Relaxed structures from a DFT study of interstitial N in CdS (F-43m)

They can include metastable forms and reference structures, such as a clean host or a free molecule. Learned potentials proposed many of the starting structures, and made any amorphous part.

A periodic cell (Cd27NS27, atomic moments summing to 0.6 μB), relaxed in r2SCAN:
55
Lattice="-8.8163 0 8.8163 0 8.8163 8.8163 -8.8163 8.8163 0" pbc="T T T"
Cd -2.994 2.971 0.044
Cd -0.108 0.011 0.099
Cd -8.8 5.867 2.936
Cd -2.894 0.104 2.961
Cd -0.057 2.942 2.956
Cd -5.892 3.007 2.963
Cd -2.96 5.922 2.977
Cd -5.911 8.835 2.961
S -4.429 4.446 4.447
S -7.371 7.344 4.427
S -10.295 10.321 4.485
Cd -2.961 3.004 5.921
Cd -11.628 5.701 5.935
Cd -5.912 5.906 5.92
Cd -8.825 8.821 5.907
Cd -2.948 8.825 5.912
Cd -5.882 11.745 5.893
Cd -6.062 0.166 5.976
Cd -8.843 2.936 5.953
S -10.324 7.337 7.348
S -13.241 10.3 7.346
S -7.384 4.427 7.388
S -4.417 7.346 7.382
S -7.344 10.267 7.379
S -10.268 13.243 7.363
Cd -5.936 2.902 8.808
Cd -14.722 5.948 8.789
Cd -11.805 8.819 8.817
Cd -8.824 11.761 8.829
Cd -11.77 14.681 8.831
Cd -8.854 5.912 8.856
Cd -5.873 8.821 8.861
S -13.235 13.133 10.234
S -10.324 4.428 10.318
S -7.355 7.346 10.328
S -13.252 7.358 10.311
S -16.21 10.287 10.322
S -10.293 10.252 10.267
S -4.437 10.304 10.338
S -7.338 13.238 10.264
S -10.339 16.128 10.347
Cd -6.008 5.688 11.667
Cd -11.766 11.722 11.741
Cd -8.837 8.832 11.79
S -12.907 15.798 12.903
S -13.229 10.272 13.243
S -7.413 10.371 13.205
S -10.229 13.133 13.187
S -10.286 7.352 13.265
S -16.22 13.16 13.263
N -14.252 15.98 13.837
Cd -17.582 14.74 14.724
S -10.339 10.302 16.223
S -13.255 13.231 16.18
S -16.286 16.22 16.287

A periodic cell (Cd27NS27, atomic moments summing to 0.6 μB), relaxed in r2SCAN:
55
Lattice="-8.8163 0 8.8163 0 8.8163 8.8163 -8.8163 8.8163 0" pbc="T T T"
Cd -2.925 0.024 2.947
Cd -5.864 2.965 2.915
Cd -8.805 5.888 2.918
Cd -0.021 2.982 2.974
Cd -5.983 8.85 3.046
S -4.391 4.449 4.354
S -10.315 10.328 4.427
S -7.405 7.33 4.467
Cd -5.867 0.028 5.884
Cd -2.953 3.035 5.866
Cd -5.847 5.89 5.853
Cd -8.801 8.938 5.88
Cd -5.912 11.799 5.893
S -9.962 6.983 7.034
S -7.25 4.315 7.29
S -4.41 7.364 7.339
S -13.239 10.358 7.309
S -10.293 13.283 7.346
S -7.354 10.335 7.386
N -11.194 7.127 8.13
Cd -8.813 0.038 8.83
Cd -11.747 2.964 8.812
Cd -2.953 5.919 8.829
Cd -14.626 5.969 8.826
Cd -5.874 8.841 8.806
Cd -8.815 11.853 8.823
Cd -8.657 5.688 8.863
Cd -11.896 8.992 8.924
Cd -14.677 11.741 8.865
S -10.288 4.416 10.298
S -7.356 7.348 10.257
S -16.192 10.318 10.325
S -10.262 10.336 10.273
S -4.393 10.285 10.279
S -13.239 13.257 10.299
S -7.304 13.27 10.268
S -10.28 16.181 10.293
S -13.348 7.433 10.415
Cd -11.762 5.967 11.69
Cd -8.831 8.834 11.728
Cd -11.799 11.737 11.726
Cd -5.888 5.93 11.77
S -10.249 13.139 13.137
S -10.295 7.382 13.216
S -7.317 10.269 13.181
S -16.177 13.272 13.238
S -13.197 16.171 13.244
S -13.258 10.319 13.251
Cd -11.822 14.513 14.557
Cd -8.822 5.953 14.703
Cd -11.764 8.858 14.689
Cd -8.794 11.73 14.659
S -10.279 10.3 16.161
S -13.245 13.218 16.177
S -16.151 16.201 16.177

A periodic cell (Cd27NS27, charge +2, atomic moments summing to 0.6 μB), relaxed in r2SCAN:
55
Lattice="-8.8163 0 8.8163 0 8.8163 8.8163 -8.8163 8.8163 0" pbc="T T T"
Cd -5.9 2.997 2.927
Cd -3.345 0.371 3.281
Cd -8.414 5.622 3.306
S -4.419 4.434 4.411
S -10.273 10.314 4.426
S -7.266 7.458 4.474
Cd -5.934 0.065 5.925
Cd -8.82 2.968 5.922
Cd -2.954 2.992 5.889
Cd -11.754 5.93 5.921
Cd -5.844 5.916 5.919
Cd -8.828 8.859 5.939
S -4.427 7.485 7.304
S -13.232 10.327 7.35
S -7.349 10.354 7.335
S -10.23 13.233 7.296
S -7.343 4.443 7.352
S -10.29 7.378 7.366
Cd -3.066 5.82 8.514
Cd -11.746 3.014 8.81
Cd -5.889 2.977 8.84
Cd -14.63 5.921 8.793
Cd -8.825 5.913 8.829
Cd -11.762 8.87 8.818
Cd -5.949 8.861 8.813
Cd -8.833 11.776 8.829
N -10.244 16.126 9.541
S -16.209 10.257 10.24
S -4.451 10.348 10.241
S -13.191 13.313 10.229
S -7.333 13.27 10.24
S -10.296 4.438 10.29
S -13.213 7.372 10.279
S -7.367 7.383 10.293
S -10.283 10.313 10.287
S -10.447 16.041 11.062
Cd -8.83 2.954 11.702
Cd -5.895 5.912 11.716
Cd -14.661 8.879 11.705
Cd -11.752 11.823 11.689
Cd -11.761 5.919 11.757
Cd -8.823 8.863 11.769
S -10.292 7.374 13.215
S -7.356 10.341 13.23
S -13.226 10.368 13.158
S -16.16 13.216 13.151
S -10.3 13.247 13.242
S -13.306 16.164 13.296
Cd -8.798 5.888 14.596
Cd -11.766 8.903 14.595
Cd -14.7 11.803 14.655
S -10.336 10.315 16.143
S -13.222 13.23 16.138
S -16.147 16.111 16.119
Cd -8.721 8.896 17.409

A periodic cell (Cd27NS27, charge +1, atomic moments summing to 1.3 μB), relaxed in r2SCAN:
55
Lattice="-8.8163 0 8.8163 0 8.8163 8.8163 -8.8163 8.8163 0" pbc="T T T"
Cd -2.675 0.29 2.649
Cd -8.812 5.879 2.943
Cd -2.989 5.883 2.942
Cd -5.924 8.827 2.941
S -4.458 4.414 4.407
S -7.38 7.347 4.414
S -10.283 10.325 4.446
Cd -3.033 2.94 5.879
Cd -5.923 5.884 5.883
Cd -0.143 5.861 5.91
Cd -8.821 8.822 5.881
Cd -2.983 8.826 5.883
Cd -5.925 11.728 5.878
Cd -11.488 5.595 6.163
S -4.454 7.352 7.345
S -13.315 10.22 7.288
S -7.375 4.401 7.361
S -10.282 7.382 7.401
S -7.401 10.299 7.367
S -10.407 13.202 7.379
Cd -5.885 2.935 8.813
Cd -8.838 5.862 8.841
Cd -3.03 5.895 8.841
Cd -11.852 8.822 8.819
Cd -5.922 8.822 8.784
Cd -8.895 11.766 8.817
Cd -2.99 11.762 8.813
Cd -5.927 14.703 8.851
S -10.254 16.137 10.236
S -10.335 4.4 10.287
S -13.276 7.338 10.299
S -7.446 7.424 10.263
S -16.194 10.292 10.284
S -10.404 10.317 10.265
S -4.479 10.299 10.271
S -7.395 13.203 10.273
S -13.326 13.274 10.34
Cd -8.84 2.961 11.743
Cd -6.2 5.81 11.688
Cd -8.961 8.857 11.736
Cd -11.849 11.782 11.768
Cd -5.925 11.792 11.762
S -12.536 16.007 13.064
S -10.347 7.345 13.227
S -13.272 10.278 13.235
S -7.422 10.288 13.159
S -10.253 13.156 13.206
N -14.091 16.14 13.24
S -16.263 13.195 13.3
Cd -6.135 8.853 14.738
Cd -8.809 11.718 14.72
S -10.326 10.285 16.174
S -13.295 13.212 16.174
S -16.243 16.092 16.176
Cd -8.812 8.835 17.6

A periodic cell (Cd27NS27, charge +3), relaxed in HSE06:
55
Lattice="-8.8163 0 8.8163 0 8.8163 8.8163 -8.8163 8.8163 0" pbc="T T T"
Cd -2.894 5.742 2.892
Cd -0.159 3.018 3.06
Cd -5.597 7.976 3.27
S -4.461 4.425 4.396
S -10.344 10.251 4.384
S -7.524 7.259 4.479
Cd -2.926 2.967 5.806
Cd -5.983 5.822 5.874
Cd -0.065 5.941 5.877
Cd -8.926 8.868 5.93
Cd -6.115 11.901 5.916
Cd -2.769 8.546 6.092
S -7.516 4.418 7.292
S -10.364 7.33 7.319
S -4.52 7.325 7.331
S -13.217 10.263 7.263
S -7.396 10.288 7.316
S -10.343 13.263 7.329
Cd -5.571 3.348 8.245
Cd -0.26 8.579 8.598
Cd -8.909 5.933 8.82
Cd -2.961 5.928 8.801
Cd -11.749 8.854 8.772
Cd -5.947 8.865 8.818
Cd -3.051 11.747 8.812
Cd -8.853 11.785 8.765
Cd -5.928 14.608 8.76
S -10.291 4.325 10.212
S -13.159 7.223 10.18
S -7.411 7.362 10.231
S -10.297 10.28 10.235
S -4.468 10.28 10.272
S -13.309 13.224 10.252
S -7.386 13.205 10.262
S -10.338 16.163 10.322
N -16.081 10.704 10.793
S -14.619 10.652 10.844
Cd -11.607 11.874 11.598
Cd -5.968 5.962 11.719
Cd -8.831 8.839 11.714
Cd -5.912 11.761 11.734
Cd -8.882 14.61 11.709
Cd -3.044 8.837 11.753
S -13.669 10.458 12.755
S -10.351 7.35 13.147
S -7.377 10.273 13.182
S -10.355 13.215 13.235
S -16.262 13.323 13.189
S -13.28 16.145 13.192
Cd -5.917 8.824 14.621
Cd -8.858 11.703 14.593
Cd -11.838 14.716 14.672
S -10.342 10.302 16.14
S -13.27 13.173 16.092
S -16.159 16.177 16.161

A periodic cell (Cd27NS27, charge +2, net moment 1 μB), relaxed in HSE06:
55
Lattice="-8.8163 0 8.8163 0 8.8163 8.8163 -8.8163 8.8163 0" pbc="T T T"
Cd -5.861 8.771 2.922
Cd -2.925 5.839 2.963
S -7.314 7.25 4.341
S -10.339 10.311 4.297
S -4.425 4.347 4.358
Cd -8.426 9.2 5.301
Cd -2.932 2.966 5.847
Cd -5.818 5.841 5.855
Cd -2.91 8.762 5.872
Cd -8.797 14.644 5.859
S -7.337 4.346 7.254
S -4.381 7.279 7.322
S -7.348 10.195 7.313
S -13.303 10.313 7.254
S -10.278 13.177 7.321
N -10.144 6.918 7.467
S -9.774 8.324 7.832
Cd -5.912 2.967 8.802
Cd -5.849 8.705 8.79
Cd -2.939 11.623 8.804
Cd -8.83 11.742 8.772
Cd -11.738 14.647 8.8
Cd -5.93 14.626 8.782
Cd -8.79 17.59 8.808
Cd -8.619 5.556 8.979
Cd -12.309 9.195 9.166
S -10.29 10.186 10.245
S -10.341 4.343 10.263
S -13.259 7.247 10.286
S -7.313 7.248 10.287
S -16.136 10.249 10.275
S -4.43 10.191 10.259
S -7.349 13.128 10.257
S -13.197 13.165 10.28
S -10.268 16.107 10.253
Cd -8.789 2.964 11.686
Cd -5.877 11.677 11.725
Cd -8.823 14.629 11.675
Cd -11.758 17.552 11.689
Cd -8.81 8.703 11.751
Cd -11.747 11.756 11.8
Cd -14.615 14.648 11.799
S -10.277 7.277 13.219
S -13.201 10.223 13.215
S -7.345 10.191 13.169
S -16.131 13.165 13.217
S -10.221 13.174 13.234
S -13.133 16.115 13.283
Cd -8.799 11.625 14.661
Cd -14.613 11.758 14.672
Cd -11.745 14.549 14.677
Cd -14.73 17.551 14.656
S -16.163 16.104 16.147
S -10.263 10.21 16.153
S -13.184 13.173 16.201

A periodic cell (Cd27NS27, charge +1, net moment 2 μB), relaxed in HSE06:
55
Lattice="-8.8163 0 8.8163 0 8.8163 8.8163 -8.8163 8.8163 0" pbc="T T T"
Cd -6.172 8.558 2.646
Cd -2.934 0.049 2.933
Cd -5.873 2.987 2.933
S -4.401 4.439 4.406
S -7.393 7.316 4.428
S -10.284 10.331 4.398
Cd -5.875 0.053 5.875
Cd -8.784 2.99 5.874
Cd -2.932 2.986 5.875
Cd -5.874 5.877 5.878
Cd -11.722 6.022 5.899
Cd -8.793 8.911 5.864
Cd -2.649 8.555 6.167
S -13.227 10.334 7.34
S -7.294 10.384 7.298
S -10.273 13.252 7.35
S -7.359 4.453 7.363
S -4.423 7.313 7.402
S -10.253 7.464 7.368
Cd -8.817 0.047 8.813
Cd -11.756 2.992 8.844
Cd -5.872 2.99 8.785
Cd -8.814 5.959 8.813
Cd -11.756 8.912 8.819
Cd -5.862 8.911 8.793
Cd -8.818 11.774 8.822
Cd -11.731 14.693 8.852
S -13.196 7.345 10.247
S -10.27 4.46 10.27
S -7.365 7.462 10.254
S -16.182 10.35 10.266
S -4.396 10.332 10.287
S -10.337 10.372 10.342
S -13.284 13.296 10.277
S -7.347 13.253 10.279
S -10.277 16.2 10.282
Cd -5.898 6.02 11.72
Cd -11.705 12.016 11.713
Cd -8.848 14.696 11.738
Cd -8.847 2.991 11.753
Cd -11.754 5.888 11.754
Cd -8.816 8.911 11.756
S -10.242 7.342 13.197
S -7.337 10.335 13.23
N -13.211 11.148 13.241
S -16.182 13.317 13.154
S -13.222 16.221 13.223
S -10.271 13.301 13.29
S -13.378 9.596 13.375
Cd -17.609 14.718 14.706
Cd -14.763 12.078 14.767
S -10.269 10.348 16.179
S -13.154 13.322 16.188
S -16.163 16.205 16.165
Cd -14.707 14.722 17.614

A periodic cell (Cd27NS27, net moment 1 μB), relaxed in HSE06:
55
Lattice="-8.8163 0 8.8163 0 8.8163 8.8163 -8.8163 8.8163 0" pbc="T T T"
Cd -2.705 0.217 2.868
Cd -0.036 2.92 2.923
Cd -5.892 2.935 2.975
Cd -8.796 5.856 2.964
Cd -2.97 5.872 2.973
Cd -5.911 8.811 2.983
S -4.439 4.401 4.453
S -7.371 7.335 4.464
S -10.248 10.357 4.529
Cd -8.768 2.853 5.915
Cd -5.904 5.876 5.935
Cd -8.803 8.828 5.942
Cd -2.969 8.802 5.92
Cd -5.901 11.737 5.923
Cd -3.005 2.955 5.96
Cd -11.527 5.749 5.989
Cd -8.933 14.655 5.967
S -13.297 10.193 7.315
S -7.363 4.367 7.384
S -4.431 7.329 7.408
S -10.279 7.368 7.421
S -7.348 10.281 7.433
S -10.392 13.215 7.471
Cd -8.835 5.845 8.837
Cd -14.699 11.701 8.829
Cd -2.967 11.764 8.804
Cd -5.894 14.691 8.832
Cd -8.804 17.601 8.806
Cd -11.815 8.823 8.854
Cd -5.882 8.801 8.881
Cd -8.862 11.75 8.863
Cd -11.859 14.699 8.979
S -10.325 4.393 10.303
S -13.261 7.329 10.323
S -7.437 7.36 10.285
S -16.191 10.252 10.307
S -10.368 10.295 10.32
S -4.395 10.291 10.316
S -7.339 13.194 10.298
S -10.231 16.137 10.291
S -13.374 13.207 10.373
Cd -6.212 5.784 11.814
Cd -8.895 8.832 11.769
Cd -11.832 11.797 11.799
S -12.496 15.782 12.76
S -7.356 10.239 13.212
S -10.195 13.11 13.23
S -10.321 7.327 13.262
S -13.257 10.266 13.273
S -16.321 13.108 13.347
N -14.063 15.981 13.27
Cd -14.75 17.523 14.652
S -13.219 13.242 16.148
S -10.299 10.259 16.194
S -16.211 16.103 16.185

A periodic cell (Cd27NS27, charge -1), relaxed in HSE06:
55
Lattice="-8.8163 0 8.8163 0 8.8163 8.8163 -8.8163 8.8163 0" pbc="T T T"
Cd -8.793 5.967 2.897
Cd -3.146 6.104 3
Cd -0.338 3.206 3.244
S -7.322 7.498 4.314
S -4.452 4.427 4.412
S -10.315 10.162 4.42
Cd -2.872 2.987 5.789
Cd -5.889 6.028 5.795
Cd -11.751 5.923 5.86
Cd -8.879 8.709 5.979
Cd -5.971 11.79 6.01
Cd -0.093 6.103 6.057
S -7.181 4.332 7.149
S -12.993 10.06 7.102
S -4.411 7.419 7.331
S -10.139 7.073 7.43
S -7.386 10.205 7.418
S -10.314 13.244 7.374
Cd -5.449 2.939 8.378
Cd -11.599 8.659 8.739
Cd -8.771 0.312 8.846
Cd -14.733 5.961 8.825
Cd -2.878 6.031 8.809
Cd -8.84 11.755 8.82
Cd -5.993 8.674 8.908
Cd -3.1 11.788 8.88
Cd -8.561 5.1 9.135
S -15.901 10.707 9.997
S -13.047 13.157 10.111
S -10.209 16.313 10.243
S -7.383 7.104 10.307
S -13.334 7.531 10.266
S -10.245 10.197 10.27
S -4.496 10.201 10.303
S -7.355 13.239 10.273
S -10.66 4.497 10.419
N -7.63 3.376 10.542
Cd -15.048 13.905 11.474
Cd -8.785 8.672 11.702
Cd -14.752 9.133 11.685
Cd -11.667 11.761 11.7
Cd -5.902 11.754 11.752
Cd -11.875 17.524 11.799
S -13.316 15.892 13.069
S -7.346 10.194 13.163
S -13.255 10.465 13.246
S -10.233 13.254 13.157
S -10.378 7.447 13.29
S -16.328 13.311 13.574
Cd -14.632 17.477 14.519
Cd -8.776 11.756 14.584
Cd -11.81 8.99 14.722
S -10.33 10.464 16.169
S -13.284 13.286 16.195
S -16.171 16.345 16.243

A periodic cell (Cd27NS27, charge -3), relaxed in HSE06:
55
Lattice="-8.8163 0 8.8163 0 8.8163 8.8163 -8.8163 8.8163 0" pbc="T T T"
Cd -2.93 2.933 0.041
Cd -5.903 5.9 0.049
Cd -2.924 0.051 2.927
Cd -0.043 2.933 2.932
Cd -8.766 5.898 2.917
Cd -5.896 8.773 2.922
S -4.407 4.402 4.411
S -7.357 7.352 4.429
S -10.272 10.269 4.432
Cd -5.892 0.056 5.894
Cd -8.778 2.937 5.886
Cd -5.888 5.892 5.891
Cd -0.049 5.898 5.902
Cd -2.923 8.776 5.894
Cd -11.745 11.749 5.89
Cd -8.825 8.81 5.961
S -10.355 7.266 7.279
S -7.292 10.323 7.296
S -7.359 4.423 7.361
S -4.424 7.353 7.362
S -13.204 10.271 7.364
S -10.27 13.195 7.365
Cd -8.817 0.017 8.816
Cd -5.888 2.934 8.778
Cd -2.914 5.899 8.77
Cd -8.814 5.969 8.821
Cd -11.672 8.812 8.809
Cd -5.96 8.809 8.829
Cd -8.816 11.669 8.817
S -13.207 13.225 10.012
S -10.273 4.422 10.276
S -13.205 7.352 10.275
S -16.17 10.278 10.282
S -10.337 10.325 10.342
S -4.426 10.269 10.275
S -7.36 13.195 10.273
S -10.271 16.175 10.276
S -7.27 7.262 10.366
Cd -11.744 5.892 11.745
Cd -8.806 8.811 11.674
Cd -5.887 11.748 11.745
Cd -11.983 11.978 11.98
Cd -14.458 14.461 11.995
S -10.273 7.353 13.209
S -13.226 9.999 13.224
S -7.36 10.272 13.207
S -16.44 13.221 13.246
N -13.226 13.204 13.23
S -10.012 13.227 13.207
S -13.223 16.437 13.23
Cd -14.472 11.975 14.473
Cd -11.993 14.462 14.463
S -10.279 10.279 16.169
S -16.176 16.176 16.177
S -13.243 13.224 16.444

A periodic cell (Cd27NS27, charge -2, net moment 1 μB), relaxed in HSE06:
55
Lattice="-8.8163 0 8.8163 0 8.8163 8.8163 -8.8163 8.8163 0" pbc="T T T"
Cd -2.907 0.095 2.907
Cd -0.014 2.947 2.941
Cd -8.787 5.886 2.902
Cd -5.906 8.745 2.91
S -4.407 4.395 4.411
S -7.362 7.324 4.421
S -10.258 10.291 4.431
Cd -5.91 0.096 5.914
Cd -8.806 2.949 5.878
Cd -5.884 5.875 5.887
Cd -0.031 5.885 5.917
Cd -2.912 8.746 5.908
Cd -8.825 8.803 5.939
Cd -11.747 11.751 5.889
S -10.347 7.268 7.288
S -7.298 10.298 7.303
S -7.35 4.402 7.361
S -4.416 7.321 7.369
S -13.206 10.294 7.382
S -10.274 13.197 7.368
Cd -8.818 0.031 8.817
Cd -11.76 2.952 8.818
Cd -5.874 2.95 8.817
Cd -8.815 5.936 8.819
Cd -11.695 8.804 8.81
Cd -5.937 8.801 8.827
Cd -8.817 11.67 8.818
Cd -11.722 14.698 8.801
Cd -5.912 14.7 8.836
S -13.176 13.209 10.132
S -10.281 4.402 10.277
S -13.214 7.322 10.268
S -16.162 10.28 10.292
S -10.331 10.298 10.337
S -4.425 10.295 10.256
S -7.357 13.198 10.27
S -10.272 16.186 10.277
S -7.28 7.264 10.356
Cd -11.75 5.875 11.748
Cd -8.807 8.803 11.698
Cd -5.886 11.751 11.746
Cd -11.957 11.888 11.974
Cd -14.498 14.577 11.971
S -10.27 7.323 13.216
S -13.225 10.012 13.225
S -7.374 10.293 13.208
S -10.104 13.21 13.177
N -13.224 13.291 13.228
S -13.224 16.486 13.228
S -16.346 13.207 13.277
Cd -14.492 11.887 14.479
Cd -11.952 14.58 14.483
S -10.288 10.281 16.162
S -16.176 16.186 16.177
S -13.273 13.212 16.322

A periodic cell (Cd27NS27, charge +3), relaxed in DD-RSH-CAM:
55
Lattice="-8.8163 0 8.8163 0 8.8163 8.8163 -8.8163 8.8163 0" pbc="T T T"
Cd -2.889 5.735 2.883
Cd -0.147 3.006 3.058
Cd -5.597 7.956 3.271
S -4.463 4.434 4.397
S -10.345 10.25 4.381
S -7.534 7.261 4.484
Cd -2.929 2.966 5.803
Cd -5.998 5.817 5.881
Cd -8.93 8.866 5.932
Cd -6.119 11.907 5.917
Cd -2.775 8.552 6.088
S -7.523 4.41 7.301
S -10.367 7.329 7.322
S -4.528 7.325 7.326
S -13.219 10.262 7.26
S -7.393 10.288 7.314
S -10.346 13.265 7.327
Cd -5.578 3.337 8.261
Cd -0.241 8.602 8.615
Cd -8.911 5.93 8.822
Cd -2.961 5.934 8.803
Cd -11.752 8.856 8.771
Cd -5.945 8.866 8.819
Cd -3.05 11.745 8.812
Cd -8.852 11.786 8.763
Cd -5.926 14.609 8.758
S -10.283 4.314 10.211
S -13.154 7.221 10.175
S -7.41 7.362 10.229
S -10.296 10.281 10.235
S -4.468 10.284 10.274
S -13.307 13.233 10.252
S -7.385 13.208 10.261
S -10.334 16.171 10.323
N -16.059 10.687 10.798
S -14.61 10.637 10.851
Cd -11.606 11.881 11.593
Cd -5.964 5.965 11.718
Cd -8.828 8.838 11.715
Cd -5.911 11.763 11.736
Cd -8.885 14.611 11.708
Cd -3.044 8.836 11.751
S -13.691 10.46 12.73
S -10.358 7.353 13.14
S -7.375 10.276 13.182
S -10.356 13.216 13.237
S -16.265 13.329 13.185
S -13.278 16.147 13.193
Cd -5.917 8.822 14.621
Cd -8.859 11.701 14.595
Cd -8.884 5.947 14.692
Cd -11.838 14.716 14.673
S -10.343 10.306 16.14
S -13.267 13.171 16.091
S -16.158 16.182 16.163

A periodic cell (Cd27NS27, charge +2, net moment 1 μB), relaxed in DD-RSH-CAM:
55
Lattice="-8.8163 0 8.8163 0 8.8163 8.8163 -8.8163 8.8163 0" pbc="T T T"
Cd -5.86 8.761 2.924
Cd -2.925 5.836 2.965
S -7.316 7.244 4.343
S -10.343 10.315 4.291
S -4.424 4.346 4.359
Cd -8.428 9.198 5.293
Cd -2.931 2.962 5.848
Cd -5.817 5.838 5.855
Cd -2.911 8.762 5.872
Cd -8.797 14.644 5.858
S -13.31 10.318 7.25
S -7.344 4.355 7.253
S -4.381 7.281 7.321
S -7.357 10.188 7.314
S -10.279 13.181 7.32
N -10.14 6.937 7.472
S -9.756 8.318 7.85
Cd -5.917 2.969 8.796
Cd -5.848 8.706 8.789
Cd -2.937 11.623 8.804
Cd -8.83 11.744 8.771
Cd -11.739 14.647 8.8
Cd -5.931 14.625 8.782
Cd -8.789 17.59 8.81
Cd -8.606 5.566 8.993
Cd -12.319 9.195 9.164
S -10.29 10.178 10.234
S -10.342 4.351 10.257
S -13.258 7.242 10.286
S -7.302 7.252 10.298
S -16.133 10.249 10.279
S -4.43 10.194 10.257
S -7.349 13.127 10.257
S -13.197 13.162 10.278
S -10.268 16.108 10.252
Cd -8.796 2.966 11.682
Cd -5.875 11.677 11.726
Cd -8.822 14.629 11.673
Cd -11.758 17.553 11.686
Cd -8.812 8.705 11.752
Cd -11.739 11.748 11.794
Cd -14.608 14.642 11.805
S -10.279 7.28 13.219
S -13.203 10.223 13.213
S -7.346 10.194 13.169
S -16.132 13.162 13.218
S -10.218 13.173 13.231
S -13.129 16.119 13.287
Cd -8.798 11.625 14.662
Cd -14.618 11.751 14.679
Cd -11.751 14.539 14.67
Cd -14.732 17.552 14.656
S -16.164 16.105 16.147
S -10.262 10.21 16.154
S -13.185 13.174 16.204

A periodic cell (Cd27NS27, charge +1, net moment 2 μB), relaxed in DD-RSH-CAM:
55
Lattice="-8.8163 0 8.8163 0 8.8163 8.8163 -8.8163 8.8163 0" pbc="T T T"
Cd -6.166 8.572 2.654
Cd -2.932 0.048 2.932
Cd -5.874 2.985 2.933
S -4.402 4.435 4.407
S -7.391 7.321 4.431
S -10.284 10.329 4.4
Cd -5.877 0.049 5.878
Cd -8.781 2.989 5.875
Cd -2.931 2.984 5.875
Cd -5.874 5.878 5.877
Cd -11.727 6.016 5.896
Cd -8.798 8.904 5.863
Cd -2.659 8.569 6.161
S -13.226 10.332 7.339
S -7.298 10.372 7.303
S -7.36 4.457 7.363
S -4.428 7.319 7.4
S -10.259 7.456 7.364
S -10.271 13.246 7.353
Cd -8.819 0.043 8.813
Cd -5.874 2.989 8.781
Cd -8.814 5.96 8.813
Cd -11.761 8.905 8.816
Cd -5.861 8.903 8.802
Cd -8.817 11.767 8.82
Cd -11.737 14.696 8.844
Cd -11.754 2.993 8.851
S -13.197 7.347 10.245
S -10.271 4.469 10.273
S -7.36 7.454 10.261
S -4.397 10.33 10.288
S -16.186 10.354 10.263
S -10.332 10.363 10.337
S -7.35 13.248 10.276
S -13.282 13.297 10.272
S -10.279 16.195 10.283
Cd -5.895 6.013 11.727
Cd -11.671 12.027 11.678
Cd -8.839 14.7 11.743
Cd -8.851 2.993 11.753
Cd -11.758 5.894 11.758
Cd -8.814 8.904 11.761
S -10.24 7.344 13.198
S -7.337 10.333 13.23
N -13.203 11.177 13.23
S -16.182 13.311 13.16
S -13.221 16.222 13.222
S -10.266 13.302 13.287
S -13.371 9.637 13.367
Cd -17.614 14.714 14.703
Cd -14.788 12.066 14.793
S -10.267 10.352 16.183
S -13.157 13.315 16.188
S -16.163 16.2 16.165
Cd -14.704 14.717 17.617

A periodic cell (Cd27NS27, net moment 1 μB), relaxed in DD-RSH-CAM:
55
Lattice="-8.8163 0 8.8163 0 8.8163 8.8163 -8.8163 8.8163 0" pbc="T T T"
Cd -2.712 0.21 2.869
Cd -0.035 2.922 2.925
Cd -5.892 2.936 2.974
Cd -8.796 5.854 2.965
Cd -2.97 5.871 2.972
Cd -5.912 8.81 2.984
S -4.439 4.402 4.452
S -7.372 7.336 4.464
S -10.249 10.357 4.527
Cd -8.764 2.849 5.914
Cd -5.904 5.876 5.935
Cd -8.805 8.827 5.943
Cd -2.969 8.801 5.92
Cd -5.9 11.737 5.925
Cd -3.002 2.956 5.959
Cd -11.531 5.756 5.979
Cd -8.935 14.653 5.968
S -13.292 10.194 7.316
S -7.364 4.368 7.384
S -4.43 7.329 7.408
S -10.278 7.366 7.423
S -7.347 10.281 7.433
S -10.395 13.217 7.474
Cd -8.834 5.847 8.84
Cd -14.701 11.699 8.826
Cd -2.97 11.765 8.803
Cd -5.892 14.688 8.833
Cd -8.803 17.601 8.804
Cd -11.812 8.82 8.855
Cd -5.881 8.801 8.882
Cd -8.862 11.749 8.863
Cd -11.859 14.702 8.984
S -10.325 4.393 10.302
S -13.261 7.33 10.323
S -7.433 7.362 10.289
S -16.192 10.252 10.308
S -10.37 10.298 10.32
S -4.397 10.293 10.315
S -7.34 13.194 10.297
S -10.227 16.14 10.292
S -13.373 13.201 10.369
Cd -6.204 5.779 11.807
Cd -8.897 8.832 11.768
Cd -11.83 11.798 11.802
S -12.512 15.78 12.759
S -7.35 10.234 13.21
S -10.19 13.108 13.232
S -10.32 7.327 13.262
S -13.257 10.266 13.272
S -16.315 13.113 13.347
N -14.077 15.984 13.27
Cd -14.751 17.527 14.66
S -13.219 13.246 16.145
S -10.3 10.261 16.195
S -16.209 16.099 16.183

A periodic cell (Cd27NS27, charge -1), relaxed in DD-RSH-CAM:
55
Lattice="-8.8163 0 8.8163 0 8.8163 8.8163 -8.8163 8.8163 0" pbc="T T T"
Cd -8.793 5.968 2.896
Cd -3.149 6.106 3.001
Cd -0.334 3.21 3.24
S -7.322 7.502 4.311
S -4.452 4.427 4.414
S -10.311 10.158 4.416
Cd -2.87 2.982 5.787
Cd -5.891 6.03 5.795
Cd -11.75 5.92 5.859
Cd -8.878 8.705 5.98
Cd -5.971 11.788 6.01
Cd -0.093 6.105 6.06
S -7.181 4.333 7.146
S -12.99 10.055 7.1
S -4.411 7.421 7.33
S -10.133 7.063 7.434
S -7.386 10.203 7.419
S -10.316 13.245 7.374
Cd -5.451 2.939 8.379
Cd -11.597 8.654 8.74
Cd -14.733 5.962 8.825
Cd -2.878 6.033 8.81
Cd -8.841 11.755 8.82
Cd -8.767 0.32 8.852
Cd -5.994 8.669 8.909
Cd -3.1 11.787 8.88
Cd -8.564 5.097 9.131
S -15.904 10.721 9.999
S -13.043 13.158 10.111
S -10.206 16.317 10.243
S -7.384 7.095 10.307
S -13.337 7.536 10.267
S -10.244 10.196 10.27
S -4.497 10.199 10.303
S -7.355 13.24 10.273
S -10.663 4.497 10.421
N -7.629 3.388 10.541
Cd -15.044 13.901 11.477
Cd -8.784 8.669 11.701
Cd -14.758 9.14 11.681
Cd -11.667 11.76 11.7
Cd -5.902 11.754 11.752
Cd -11.877 17.52 11.798
S -13.322 15.882 13.062
S -7.346 10.193 13.162
S -13.257 10.466 13.245
S -10.233 13.256 13.157
S -10.378 7.449 13.291
S -16.329 13.312 13.578
Cd -14.633 17.473 14.517
Cd -8.776 11.755 14.584
Cd -11.81 8.992 14.722
S -10.328 10.465 16.17
S -13.284 13.287 16.194
S -16.171 16.35 16.247
